Relaxed structures: MgZn3S3Te

In MgZn3S3Te, every Zn atom was replaced by Cu, Cd or Hg. Each began in the structure of MgZn3S3Te, and the atoms and the lattice relaxed within its symmetry.

MgCu3S3Te (P3m1), relaxed in PBEsol (VASP):
{"group": "P3m1", "cell": {"a": 3.77, "c": 25.896}, "sites": [["Cu", "1a", 0, 0, 0.2584], ["Cu", "1a", 0, 0, 0.7605], ["Cu", "1b", "1/3", "2/3", 0.1093], ["Cu", "1b", "1/3", "2/3", 0.6522], ["Cu", "1c", "2/3", "1/3", 0.368], ["Cu", "1c", "2/3", "1/3", 0.872], ["Mg", "1a", 0, 0, 0.4911], ["Mg", "1a", 0, 0, 0.9956], ["S", "1a", 0, 0, 0.0906], ["S", "1a", 0, 0, 0.3421], ["S", "1a", 0, 0, 0.8468], ["S", "1b", "1/3", "2/3", 0.7365], ["S", "1c", "2/3", "1/3", 0.4564], ["S", "1c", "2/3", "1/3", 0.9589], ["Te", "1a", 0, 0, 0.6021], ["Te", "1b", "1/3", "2/3", 0.2094]]}

MgCd3S3Te (P3m1), relaxed in r2SCAN (VASP):
{"group": "P3m1", "cell": {"a": 4.245, "c": 27.724}, "sites": [["Cd", "1a", 0, 0, 0.2568], ["Cd", "1a", 0, 0, 0.757], ["Cd", "1b", "1/3", "2/3", 0.1094], ["Cd", "1b", "1/3", "2/3", 0.6376], ["Cd", "1c", "2/3", "1/3", 0.3767], ["Cd", "1c", "2/3", "1/3", 0.8779], ["Mg", "1a", 0, 0, 0.4914], ["Mg", "1a", 0, 0, 0.9923], ["S", "1a", 0, 0, 0.0807], ["S", "1a", 0, 0, 0.3484], ["S", "1a", 0, 0, 0.8494], ["S", "1b", "1/3", "2/3", 0.7293], ["S", "1c", "2/3", "1/3", 0.469], ["S", "1c", "2/3", "1/3", 0.9701], ["Te", "1a", 0, 0, 0.5923], ["Te", "1b", "1/3", "2/3", 0.2117]]}

MgCd3S3Te (P3m1), relaxed in PBEsol (VASP):
{"group": "P3m1", "cell": {"a": 4.216, "c": 27.5}, "sites": [["Cd", "1a", 0, 0, 0.2569], ["Cd", "1a", 0, 0, 0.7571], ["Cd", "1b", "1/3", "2/3", 0.1094], ["Cd", "1b", "1/3", "2/3", 0.6381], ["Cd", "1c", "2/3", "1/3", 0.3764], ["Cd", "1c", "2/3", "1/3", 0.8777], ["Mg", "1a", 0, 0, 0.4908], ["Mg", "1a", 0, 0, 0.9921], ["S", "1a", 0, 0, 0.0813], ["S", "1a", 0, 0, 0.3484], ["S", "1a", 0, 0, 0.8495], ["S", "1b", "1/3", "2/3", 0.7295], ["S", "1c", "2/3", "1/3", 0.4687], ["S", "1c", "2/3", "1/3", 0.9699], ["Te", "1a", 0, 0, 0.5925], ["Te", "1b", "1/3", "2/3", 0.2117]]}

MgHg3S3Te (P3m1), relaxed in PBEsol (VASP):
{"group": "P3m1", "cell": {"a": 4.241, "c": 27.618}, "sites": [["Hg", "1a", 0, 0, 0.2566], ["Hg", "1a", 0, 0, 0.7568], ["Hg", "1b", "1/3", "2/3", 0.109], ["Hg", "1b", "1/3", "2/3", 0.6378], ["Hg", "1c", "2/3", "1/3", 0.3763], ["Hg", "1c", "2/3", "1/3", 0.8786], ["Mg", "1a", 0, 0, 0.49], ["Mg", "1a", 0, 0, 0.9922], ["S", "1a", 0, 0, 0.0812], ["S", "1a", 0, 0, 0.348], ["S", "1a", 0, 0, 0.8497], ["S", "1b", "1/3", "2/3", 0.7289], ["S", "1c", "2/3", "1/3", 0.4699], ["S", "1c", "2/3", "1/3", 0.9716], ["Te", "1a", 0, 0, 0.592], ["Te", "1b", "1/3", "2/3", 0.2113]]}

MgCd3S3Te (P3m1), held on the lattice of MgZn3S3Te, relaxed in r2SCAN (VASP):
{"group": "P3m1", "cell": {"a": 3.995, "c": 26.081}, "sites": [["Cd", "1a", 0, 0, 0.2582], ["Cd", "1a", 0, 0, 0.7575], ["Cd", "1b", "1/3", "2/3", 0.1073], ["Cd", "1b", "1/3", "2/3", 0.6382], ["Cd", "1c", "2/3", "1/3", 0.3784], ["Cd", "1c", "2/3", "1/3", 0.8792], ["Mg", "1a", 0, 0, 0.4889], ["Mg", "1a", 0, 0, 0.9897], ["S", "1a", 0, 0, 0.0788], ["S", "1a", 0, 0, 0.3501], ["S", "1a", 0, 0, 0.8507], ["S", "1b", "1/3", "2/3", 0.7302], ["S", "1c", "2/3", "1/3", 0.4718], ["S", "1c", "2/3", "1/3", 0.9725], ["Te", "1a", 0, 0, 0.5891], ["Te", "1b", "1/3", "2/3", 0.2093]]}

MgCd3S3Te (P3m1), held on the lattice of MgZn3S3Te, relaxed in PBEsol (VASP):
{"group": "P3m1", "cell": {"a": 3.972, "c": 25.989}, "sites": [["Cd", "1a", 0, 0, 0.2583], ["Cd", "1a", 0, 0, 0.7577], ["Cd", "1b", "1/3", "2/3", 0.1072], ["Cd", "1b", "1/3", "2/3", 0.6385], ["Cd", "1c", "2/3", "1/3", 0.3785], ["Cd", "1c", "2/3", "1/3", 0.8795], ["Mg", "1a", 0, 0, 0.4884], ["Mg", "1a", 0, 0, 0.9895], ["S", "1a", 0, 0, 0.079], ["S", "1a", 0, 0, 0.35], ["S", "1a", 0, 0, 0.8508], ["S", "1b", "1/3", "2/3", 0.7302], ["S", "1c", "2/3", "1/3", 0.4718], ["S", "1c", "2/3", "1/3", 0.9726], ["Te", "1a", 0, 0, 0.5889], ["Te", "1b", "1/3", "2/3", 0.2092]]}
